Computed properties of RuRhCo2Ni (Cm)

This crystal was derived from RuRhCo3 (Cm; itself made from Co by substitution) by replacing 33.3% of the Co by Ni in an ordered pattern.

How was it computed?
The geometry is from r2SCAN (VASP, 450 eV cutoff) under symmetry constraints. Single-point runs followed with WC (GPAW). Values from PBEsol (VASP) and the machine-learned potential PET-OMat-S follow a separate relaxation.

Computing times, on virtual CPUs of a shared Intel Xeon server
Method | k-points | One run
r2SCAN (VASP) | 13×13×10 | not given
r2SCAN (GPAW) | 13×13×10 | 57 min on 8 CPUs
PBEsol (VASP) | 13×13×10 | not given
WC (GPAW) | 13×13×10 | 16 min on 8 CPUs
r2SCAN+rVV10 (VASP) | 13×13×10 | not given
PET-OMat-S | n/a | under 1 s on 1 CPU
One run is the wall time to compute the 5-atom cell from scratch, at fixed geometry with those k-points, plus any analysis of its bands, orbitals and charges, which differs between methods.

r2SCAN tends to overstate a metal's moments. The density of states is a broadened average over interpolated bands, and can be 20% or more from the value at the Fermi level itself. Bulk RuRhCo2Ni was computed with parallel spins. At its relaxed geometry under PBEsol, the lower of two antiparallel starts ends about 25 meV per magnetic atom higher, and no other order was tried. That test may not hold for r2SCAN, which finds much larger moments.

What does the calculation predict?
Property | r2SCAN | PBEsol | PET-OMat-S | WC
Formation energy (eV/atom) | 0.098 | 0.095 | 0.104 | n/a
Spin moment per atom (μB) | 1.15 | 0.52 | n/a | 0.65
Volume per atom (Å³) | 12.14 | 11.57 | 12.06 | n/a
Bulk modulus (GPa) | n/a | n/a | 167 | n/a
Density of states within 0.4 eV of E_F (states/eV per atom) | 1.13 | 1.45 | n/a | 1.51

It has no band gap in r2SCAN.

What is known of its stability?
At 0 K, PET-OMat-S finds no imaginary vibration in a supercell of 40 atoms. In r2SCAN it is unstable against its elements.

Where are the atoms?
The crystal is monoclinic (Cm). Its primitive cell in fractional coordinates:
a, b, c = 4.5, 4.5, 5.697 Å; α, β, γ = 130.24°, 130.24°, 48.13°
Ni 0.0013 0.0013 0.0014
Co 0.799 0.799 0.1923
Co 0.2033 0.2033 0.8073
Ru 0.595 0.595 0.3947
Rh 0.4015 0.4015 0.6043